Relaxed structures: MnFeCoNi

One point defect at a time was put into MnFeCoNi: Mn-on-Co antisite; Fe-on-Ni antisite; C interstitial. The perfect cell has 32 atoms. Its lattice was held, and the atoms relaxed.

A neutral Mn-on-Co antisite in MnFeCoNi (I-4m2), 32-atom cell, spin-polarized, relaxed in PBEsol (doubtful):
{"group": "I-4m2", "cell": {"a": 6.922, "c": 13.837}, "sites": [["Co", "2c", 0, 0.5, 0.25], ["Co", "4e", 0, 0, 0.2499], ["Co", "8g", 0.2494, 0.2494, 0.5], ["Fe", "8i", 0, 0.2481, 0.6249], ["Fe", "8i", 0, 0.2503, 0.1249], ["Mn", "2d", 0, 0.5, 0.75], ["Mn", "8i", 0, 0.2501, 0.3751], ["Mn", "8i", 0, 0.2506, 0.875], ["Ni", "2a", 0, 0, 0], ["Ni", "2b", 0, 0, 0.5], ["Ni", "4f", 0, 0.5, 0.5002], ["Ni", "8h", 0.2498, 0.2502, 0.25]]}

A neutral Fe-on-Ni antisite in MnFeCoNi (I-4m2), 32-atom cell, spin-polarized, relaxed in PBEsol (doubtful):
{"group": "I-4m2", "cell": {"a": 6.922, "c": 13.837}, "sites": [["Co", "2c", 0, 0.5, 0.25], ["Co", "2d", 0, 0.5, 0.75], ["Co", "4e", 0, 0, 0.2503], ["Co", "8g", 0.2489, 0.2489, 0], ["Fe", "2a", 0, 0, 0], ["Fe", "8i", 0, 0.2506, 0.1248], ["Fe", "8i", 0, 0.2518, 0.625], ["Mn", "8i", 0, 0.2462, 0.8759], ["Mn", "8i", 0, 0.2499, 0.375], ["Ni", "2b", 0, 0, 0.5], ["Ni", "4f", 0, 0.5, 0.5001], ["Ni", "8h", 0.2499, 0.2501, 0.25]]}

A neutral C interstitial in MnFeCoNi (I-4m2), 32-atom cell, spin-polarized, relaxed in PBEsol:
33
Lattice="0 -6.9215 0 -6.9215 0 0 -3.4608 -3.4608 -6.9186" pbc="T T T"
Fe -5.244 -8.662 -6.911
Mn -6.983 -6.922 -6.911
Mn -3.504 -6.922 -6.911
Fe -5.244 -5.181 -6.911
Ni -8.704 -3.461 -5.271
Co -6.959 -8.636 -5.204
Co -3.528 -8.636 -5.204
Ni -8.704 -6.922 -5.213
Ni -5.244 -6.922 -5.197
Co -6.959 -5.207 -5.204
Co -3.528 -5.207 -5.204
Ni -5.244 -3.461 -5.216
Mn -5.244 -8.642 -3.464
Mn -1.783 -8.522 -3.467
Fe -6.947 -6.922 -3.465
Fe -3.54 -6.922 -3.465
Mn -1.783 -5.321 -3.467
Mn -5.244 -5.201 -3.464
Fe -6.849 -3.461 -3.469
Fe -3.638 -3.461 -3.469
C -1.783 -3.461 -3.411
Co -5.244 -6.922 -1.729
Co -1.783 -6.922 -1.709
Ni -6.966 -5.203 -1.724
Ni -3.521 -5.203 -1.724
Co -5.244 -3.461 -1.707
Ni -6.966 -1.719 -1.724
Ni -3.521 -1.719 -1.724
Co -1.783 -3.461 -1.581
Mn -3.505 -6.922 -0.009
Mn -0.061 -6.922 -0.009
Fe -5.244 -5.182 -0.009
Fe -5.244 -1.739 -0.009
